Relaxed structures: MoPd2

One point defect at a time was put into MoPd2: Mo vacancy; Pd vacancy; O interstitial. The perfect cell has 27 atoms. Its lattice was held, and the atoms relaxed.

A neutral Mo vacancy in MoPd2 (I4/mmm), 27-atom cell, relaxed in r2SCAN:
{"group": "I4/mmm", "cell": {"a": 8.226, "c": 11.915}, "sites": [["Mo", "8h", 0.1658, 0.1658, 0.5], ["Mo", "8i", 0, 0.3399, 0], ["Pd", "4e", 0, 0, 0.3339], ["Pd", "16m", 0.1651, 0.1651, 0.1588], ["Pd", "16n", 0, 0.332, 0.3363]]}

A neutral Mo vacancy in MoPd2 (I4/mmm), 27-atom cell, relaxed in PBEsol:
{"group": "I4/mmm", "cell": {"a": 8.182, "c": 11.796}, "sites": [["Mo", "8h", 0.166, 0.166, 0.5], ["Mo", "8i", 0, 0.3382, 0], ["Pd", "4e", 0, 0, 0.3341], ["Pd", "16m", 0.1652, 0.1652, 0.1595], ["Pd", "16n", 0, 0.3322, 0.3364]]}

A neutral Pd vacancy in MoPd2 (I4/mmm), 27-atom cell, relaxed in r2SCAN:
{"group": "I4mm", "cell": {"a": 8.226, "c": 11.915}, "sites": [["Mo", "2a", 0, 0, 0.666], ["Mo", "8c", 0.1654, 0.1654, 0.1661], ["Mo", "8d", 0, 0.3352, 0.6681], ["Pd", "2a", 0, 0, 0.0015], ["Pd", "8c", 0.1669, 0.1669, 0.5049], ["Pd", "8c", 0.1676, 0.1676, 0.8291], ["Pd", "8d", 0, 0.3237, 0.3293], ["Pd", "8d", 0, 0.3344, 0.0032]]}

A neutral Pd vacancy in MoPd2 (I4/mmm), 27-atom cell, relaxed in PBEsol:
{"group": "I4mm", "cell": {"a": 8.182, "c": 11.796}, "sites": [["Mo", "2a", 0, 0, 0.6659], ["Mo", "8c", 0.1655, 0.1655, 0.1664], ["Mo", "8d", 0, 0.335, 0.6679], ["Pd", "2a", 0, 0, 0.0017], ["Pd", "8c", 0.1669, 0.1669, 0.5044], ["Pd", "8c", 0.1676, 0.1676, 0.8293], ["Pd", "8d", 0, 0.3249, 0.3296], ["Pd", "8d", 0, 0.3342, 0.0031]]}

A neutral O interstitial in MoPd2 (I4/mmm), 27-atom cell, relaxed in r2SCAN:
{"group": "I4/mmm", "cell": {"a": 8.226, "c": 11.915}, "sites": [["Mo", "2a", 0, 0, 0], ["Mo", "8h", 0.1787, 0.1787, 0.5], ["Mo", "8i", 0, 0.335, 0], ["O", "2b", 0, 0, 0.5], ["Pd", "4e", 0, 0, 0.3191], ["Pd", "16m", 0.1676, 0.1676, 0.1611], ["Pd", "16n", 0, 0.334, 0.3367]]}

A neutral O interstitial in MoPd2 (I4/mmm), 27-atom cell, relaxed in PBEsol:
{"group": "I4/mmm", "cell": {"a": 8.182, "c": 11.796}, "sites": [["Mo", "2a", 0, 0, 0], ["Mo", "8h", 0.1781, 0.1781, 0.5], ["Mo", "8i", 0, 0.3348, 0], ["O", "2b", 0, 0, 0.5], ["Pd", "4e", 0, 0, 0.3201], ["Pd", "16m", 0.1675, 0.1675, 0.1613], ["Pd", "16n", 0, 0.3342, 0.3365]]}
